Relaxed structures: Zr3CN2

Shear strain was applied to Zr3CN2 between [001] and [010]. The strain is the decrease of the right angle between them, in hundredths of a radian. Indices refer to the conventional cell of the ordered crystal (C2/m). On the cubic axes of the simpler crystal in which C and N aren't told apart, [001] is of the type <211> and [010] is of the type <110>. Only the atoms relaxed in the strained cells.

Zr3CN2 (C2/m), relaxed in PBE:
{"group": "C2/m", "cell": {"a": 17.007, "b": 3.278, "c": 5.683, "beta": 109.43}, "sites": [["C", "4i", 0.1659, 0.5, 0.5001], ["N", "2b", 0, 0.5, 0], ["N", "2c", 0, 0, 0.5], ["N", "4i", 0.1645, 0, 0.9971], ["Zr", "4i", 0.0837, 0.5, 0.7472], ["Zr", "4i", 0.0843, 0, 0.2529], ["Zr", "4i", 0.2498, 0, 0.7475]]}

Zr3CN2 (C2/m), +1.8% shear strain between [001] and [010], relaxed in PBE:
{"group": "P-1", "cell": {"a": 3.278, "b": 5.683, "c": 8.651, "alpha": 108.87, "beta": 100.61, "gamma": 91.01}, "sites": [["C", "2i", 0.3339, 0.4999, 0.6683], ["N", "1c", 0, 0.5, 0], ["N", "1d", 0.5, 0, 0], ["N", "2i", 0.1644, 0.9971, 0.329], ["Zr", "2i", 0.0824, 0.2528, 0.1686], ["Zr", "2i", 0.2517, 0.7475, 0.4997], ["Zr", "2i", 0.4151, 0.2528, 0.8325]]}

Zr3CN2 (C2/m), +3.6% shear strain between [001] and [010], relaxed in PBE:
{"group": "P-1", "cell": {"a": 3.279, "b": 5.684, "c": 8.642, "alpha": 108.69, "beta": 100.28, "gamma": 92.04}, "sites": [["C", "2i", 0.3339, 0.5, 0.6683], ["N", "1c", 0, 0.5, 0], ["N", "1d", 0.5, 0, 0], ["N", "2i", 0.1645, 0.9971, 0.329], ["Zr", "2i", 0.0804, 0.2529, 0.1686], ["Zr", "2i", 0.2536, 0.7476, 0.4997], ["Zr", "2i", 0.4143, 0.2527, 0.8325]]}

Zr3CN2 (C2/m), +5.4% shear strain between [001] and [010], relaxed in PBE:
{"group": "P-1", "cell": {"a": 3.279, "b": 5.685, "c": 8.632, "alpha": 108.51, "beta": 99.95, "gamma": 93.07}, "sites": [["C", "2i", 0.3338, 0.4999, 0.6683], ["N", "1c", 0, 0.5, 0], ["N", "1d", 0.5, 0, 0], ["N", "2i", 0.1645, 0.9972, 0.329], ["Zr", "2i", 0.0785, 0.253, 0.1686], ["Zr", "2i", 0.2554, 0.7475, 0.4997], ["Zr", "2i", 0.4135, 0.2528, 0.8325]]}
